Crystal record: HfTe2Se (P21/m)

This crystal was derived from HfSe3 (P21/m) by replacing 66.7% of the Se by Te in an ordered pattern.

Method
The geometry is from r2SCAN+D3(BJ) (our DFT code, 500 eV cutoff) under symmetry constraints. Values from the hybrid HSE06+D3(BJ) (our DFT code), rVV10 (our DFT code) and BEEF-vdW (VASP) follow a separate relaxation.

Computing times, on virtual CPUs of a shared Intel Xeon server
Method | k-points | One run
r2SCAN+D3(BJ) (our DFT code) | 7×11×4 | 4.5 min on 2 CPUs
rVV10 (our DFT code) | 7×11×4 | 2.3 min on 2 CPUs
BEEF-vdW (VASP) | 7×11×4 | not given
r2SCAN+rVV10 (our DFT code) | 7×11×4 | 4.3 min on 6 CPUs
HSE06+D3(BJ) (our DFT code) | 6×9×3 | 3.8 min on 8 CPUs
One run is the wall time to compute the 8-atom cell from scratch, at fixed geometry with those k-points, plus any analysis of its bands, orbitals and charges, which differs between methods.

HSE06+D3(BJ) (our DFT code): In tests on layered crystals, this functional made a layer's own lattice about 1% too small, and put the layers about 3% too close. HSE06+D3(BJ) tends to make a metal's bands too wide and its moments too large, so a GGA is often nearer to measurement. BEEF-vdW is a GGA with nonlocal correlation for dispersion forces, fitted with surface chemistry in mind. The density of states is a broadened average over interpolated bands, and can be 20% or more from the value at the Fermi level itself.

Structure
The crystal is monoclinic, P21/m (No. 11), with a = 5.623 Å, b = 3.826 Å, c = 10.066 Å, β = 100.5°. Its sites are Se 2e (0.914, 1/4, 0.1825); Te 2e (0.384, 1/4, 0.1512), 2e (0.270, 1/4, 0.5535); Hf 2e (0.191, 3/4, 0.3237).

Properties
Property | r2SCAN+D3(BJ) | HSE06+D3(BJ) | rVV10 | BEEF-vdW
Formation energy (eV/atom) | −0.872 | −0.937 | −0.688 | −0.712
Volume per atom (Å³) | 26.62 | 24.70 | 27.77 | 28.36
Bulk modulus (GPa) | n/a | n/a | 40 | n/a
Density of states within 0.4 eV of E_F (states/eV per atom) | 0.23 | 0.17 | 0.28 | 0.26
Shear modulus (GPa) | n/a | n/a | 22 | n/a

It has no band gap in r2SCAN+D3(BJ). It has none in HSE06+D3(BJ) either.

Stability
At 0 K, r2SCAN+D3(BJ) finds no imaginary vibration at the zone centre. Its r2SCAN+D3(BJ) energy of mixing from HfSe3 and HfTe3 in the P21/m structure is +6 meV/atom.